Relaxed structures: ZrAgIn2

In ZrAgIn2, a fraction x of the In atoms was replaced by Sn. Every composition used one cell of 8 atoms with 4 of these sites, and the atoms and the lattice relaxed.

ZrAgIn2 (P4/mmm), relaxed in PBEsol:
{"group": "P4/mmm", "cell": {"a": 4.389, "c": 4.187}, "sites": [["Ag", "1c", 0.5, 0.5, 0], ["In", "2e", 0, 0.5, 0.5], ["Zr", "1a", 0, 0, 0]]}

ZrAgIn2 (P4/mmm), relaxed in r2SCAN+rVV10:
{"group": "P4/mmm", "cell": {"a": 4.411, "c": 4.207}, "sites": [["Ag", "1c", 0.5, 0.5, 0], ["In", "2e", 0, 0.5, 0.5], ["Zr", "1a", 0, 0, 0]]}

ZrAgIn2 (P4/mmm), relaxed in HSE06:
{"group": "P4/mmm", "cell": {"a": 4.434, "c": 4.234}, "sites": [["Ag", "1c", 0.5, 0.5, 0], ["In", "2e", 0, 0.5, 0.5], ["Zr", "1a", 0, 0, 0]]}

Zr2Ag2In3Sn (Fmmm), relaxed in PBEsol:
{"group": "Fmmm", "cell": {"a": 8.347, "b": 8.714, "c": 8.897}, "sites": [["Ag", "8d", 0.25, 0, 0.25], ["In", "4b", 0, 0, 0.5], ["In", "8c", 0, 0.25, 0.25], ["Sn", "4a", 0, 0, 0], ["Zr", "8e", 0.25, 0.25, 0]]}

Zr2Ag2In3Sn (Fmmm), relaxed in r2SCAN+rVV10:
{"group": "Fmmm", "cell": {"a": 8.391, "b": 8.752, "c": 8.944}, "sites": [["Ag", "8d", 0.25, 0, 0.25], ["In", "4b", 0, 0, 0.5], ["In", "8c", 0, 0.25, 0.25], ["Sn", "4a", 0, 0, 0], ["Zr", "8e", 0.25, 0.25, 0]]}

Zr2Ag2In3Sn (Fmmm), relaxed in HSE06:
{"group": "Fmmm", "cell": {"a": 8.428, "b": 8.802, "c": 8.981}, "sites": [["Ag", "8d", 0.25, 0, 0.25], ["In", "4b", 0, 0, 0.5], ["In", "8c", 0, 0.25, 0.25], ["Sn", "4a", 0, 0, 0], ["Zr", "8e", 0.25, 0.25, 0]]}

ZrAgInSn (Pmmm), relaxed in PBEsol:
{"group": "Pmmm", "cell": {"a": 4.133, "b": 4.365, "c": 4.513}, "sites": [["Ag", "1g", 0, 0.5, 0.5], ["In", "1d", 0.5, 0, 0.5], ["Sn", "1f", 0.5, 0.5, 0], ["Zr", "1a", 0, 0, 0]]}

ZrAgInSn (Pmmm), relaxed in r2SCAN+rVV10:
{"group": "Pmmm", "cell": {"a": 4.158, "b": 4.386, "c": 4.534}, "sites": [["Ag", "1g", 0, 0.5, 0.5], ["In", "1d", 0.5, 0, 0.5], ["Sn", "1f", 0.5, 0.5, 0], ["Zr", "1a", 0, 0, 0]]}

ZrAgInSn (Pmmm), relaxed in HSE06:
{"group": "Pmmm", "cell": {"a": 4.185, "b": 4.377, "c": 4.577}, "sites": [["Ag", "1g", 0, 0.5, 0.5], ["In", "1d", 0.5, 0, 0.5], ["Sn", "1f", 0.5, 0.5, 0], ["Zr", "1a", 0, 0, 0]]}

Zr2Ag2InSn3 (Fmmm), relaxed in PBEsol:
{"group": "Fmmm", "cell": {"a": 8.167, "b": 8.833, "c": 9.129}, "sites": [["Ag", "8e", 0.25, 0.25, 0], ["In", "4a", 0, 0, 0], ["Sn", "4b", 0, 0, 0.5], ["Sn", "8c", 0, 0.25, 0.25], ["Zr", "8d", 0.25, 0, 0.25]]}

Zr2Ag2InSn3 (Fmmm), relaxed in r2SCAN+rVV10:
{"group": "Fmmm", "cell": {"a": 8.224, "b": 8.898, "c": 9.142}, "sites": [["Ag", "8e", 0.25, 0.25, 0], ["In", "4a", 0, 0, 0], ["Sn", "4b", 0, 0, 0.5], ["Sn", "8c", 0, 0.25, 0.25], ["Zr", "8d", 0.25, 0, 0.25]]}

Zr2Ag2InSn3 (Fmmm), relaxed in HSE06:
{"group": "Fmmm", "cell": {"a": 8.267, "b": 8.903, "c": 9.198}, "sites": [["Ag", "8e", 0.25, 0.25, 0], ["In", "4a", 0, 0, 0], ["Sn", "4b", 0, 0, 0.5], ["Sn", "8c", 0, 0.25, 0.25], ["Zr", "8d", 0.25, 0, 0.25]]}

ZrAgSn2 (P4/mmm), relaxed in r2SCAN:
{"group": "P4/mmm", "cell": {"a": 4.578, "c": 4.088}, "sites": [["Ag", "1c", 0.5, 0.5, 0], ["Sn", "2e", 0, 0.5, 0.5], ["Zr", "1a", 0, 0, 0]]}

ZrAgSn2 (P4/mmm), relaxed in PBEsol:
{"group": "P4/mmm", "cell": {"a": 4.538, "c": 4.035}, "sites": [["Ag", "1c", 0.5, 0.5, 0], ["Sn", "2e", 0, 0.5, 0.5], ["Zr", "1a", 0, 0, 0]]}

ZrAgSn2 (P4/mmm), relaxed in r2SCAN+rVV10:
{"group": "P4/mmm", "cell": {"a": 4.555, "c": 4.07}, "sites": [["Ag", "1c", 0.5, 0.5, 0], ["Sn", "2e", 0, 0.5, 0.5], ["Zr", "1a", 0, 0, 0]]}

ZrAgSn2 (P4/mmm), relaxed in HSE06:
{"group": "P4/mmm", "cell": {"a": 4.568, "c": 4.094}, "sites": [["Ag", "1c", 0.5, 0.5, 0], ["Sn", "2e", 0, 0.5, 0.5], ["Zr", "1a", 0, 0, 0]]}
